Relaxed structures: BaEu4Y4

In BaEu4Y4, every Eu atom was replaced by Li, Na, La or Ce. Each began in the structure of BaEu4Y4, and the atoms and the lattice relaxed within its symmetry.

BaEu4Y4 (I4/mmm), spin-polarized, relaxed in r2SCAN:
{"group": "I4/mmm", "cell": {"a": 11.512, "c": 5.276}, "sites": [["Ba", "2a", 0, 0, 0], ["Eu", "8i", 0, 0.3361, 0], ["Y", "8h", 0.1753, 0.1753, 0.5]]}

BaEu4Y4 (I4/mmm), spin-polarized, relaxed in HSE06:
{"group": "I4/mmm", "cell": {"a": 11.789, "c": 5.42}, "sites": [["Ba", "2a", 0, 0, 0], ["Eu", "8i", 0, 0.3263, 0], ["Y", "8h", 0.1726, 0.1726, 0.5]]}

BaLi4Y4 (I4/mmm), unstable to distortion according to a learned potential, relaxed in r2SCAN:
{"group": "I4/mmm", "cell": {"a": 10.004, "c": 5.599}, "sites": [["Ba", "2a", 0, 0, 0], ["Li", "8i", 0, 0.3582, 0], ["Y", "8h", 0.179, 0.179, 0.5]]}

BaLi4Y4 (I4/mmm), unstable to distortion according to a learned potential, relaxed in HSE06:
{"group": "I4/mmm", "cell": {"a": 10.006, "c": 5.653}, "sites": [["Ba", "2a", 0, 0, 0], ["Li", "8i", 0, 0.3574, 0], ["Y", "8h", 0.1791, 0.1791, 0.5]]}

BaNa4Y4 (I4/mmm), relaxed in PBEsol (doubtful):
{"group": "I4/mmm", "cell": {"a": 10.515, "c": 5.58}, "sites": [["Ba", "2a", 0, 0, 0], ["Na", "8i", 0, 0.345, 0], ["Y", "8h", 0.1696, 0.1696, 0.5]]}

BaNa4Y4 (I4/mmm), relaxed in r2SCAN:
{"group": "I4/mmm", "cell": {"a": 10.601, "c": 5.828}, "sites": [["Ba", "2a", 0, 0, 0], ["Na", "8i", 0, 0.3474, 0], ["Y", "8h", 0.1725, 0.1725, 0.5]]}

BaNa4Y4 (I4/mmm), relaxed in HSE06:
{"group": "I4/mmm", "cell": {"a": 10.626, "c": 5.865}, "sites": [["Ba", "2a", 0, 0, 0], ["Na", "8i", 0, 0.3467, 0], ["Y", "8h", 0.1722, 0.1722, 0.5]]}

BaLa4Y4 (I4/mmm), relaxed in r2SCAN:
{"group": "I4/mmm", "cell": {"a": 11.149, "c": 5.369}, "sites": [["Ba", "2a", 0, 0, 0], ["La", "8i", 0, 0.34, 0], ["Y", "8h", 0.1742, 0.1742, 0.5]]}

BaLa4Y4 (I4/mmm), relaxed in HSE06:
{"group": "I4/mmm", "cell": {"a": 11.286, "c": 5.358}, "sites": [["Ba", "2a", 0, 0, 0], ["La", "8i", 0, 0.3387, 0], ["Y", "8h", 0.1749, 0.1749, 0.5]]}

BaCe4Y4 (I4/mmm), relaxed in r2SCAN:
{"group": "I4/mmm", "cell": {"a": 10.768, "c": 5.058}, "sites": [["Ba", "2a", 0, 0, 0], ["Ce", "8i", 0, 0.3488, 0], ["Y", "8h", 0.1753, 0.1753, 0.5]]}

BaCe4Y4 (I4/mmm), relaxed in HSE06:
{"group": "I4/mmm", "cell": {"a": 10.929, "c": 5.061}, "sites": [["Ba", "2a", 0, 0, 0], ["Ce", "8i", 0, 0.3436, 0], ["Y", "8h", 0.1763, 0.1763, 0.5]]}

BaLa4Y4 (I4/mmm), held on the lattice of BaEu4Y4, relaxed in PBEsol:
{"group": "I4/mmm", "cell": {"a": 10.973, "c": 5.185}, "sites": [["Ba", "2a", 0, 0, 0], ["La", "8i", 0, 0.3375, 0], ["Y", "8h", 0.1728, 0.1728, 0.5]]}

BaLa4Y4 (I4/mmm), held on the lattice of BaEu4Y4, relaxed in r2SCAN:
{"group": "I4/mmm", "cell": {"a": 11.511, "c": 5.276}, "sites": [["Ba", "2a", 0, 0, 0], ["La", "8i", 0, 0.3393, 0], ["Y", "8h", 0.1755, 0.1755, 0.5]]}

BaLa4Y4 (I4/mmm), held on the lattice of BaEu4Y4, relaxed in HSE06:
{"group": "I4/mmm", "cell": {"a": 11.785, "c": 5.426}, "sites": [["Ba", "2a", 0, 0, 0], ["La", "8i", 0, 0.3403, 0], ["Y", "8h", 0.1778, 0.1778, 0.5]]}
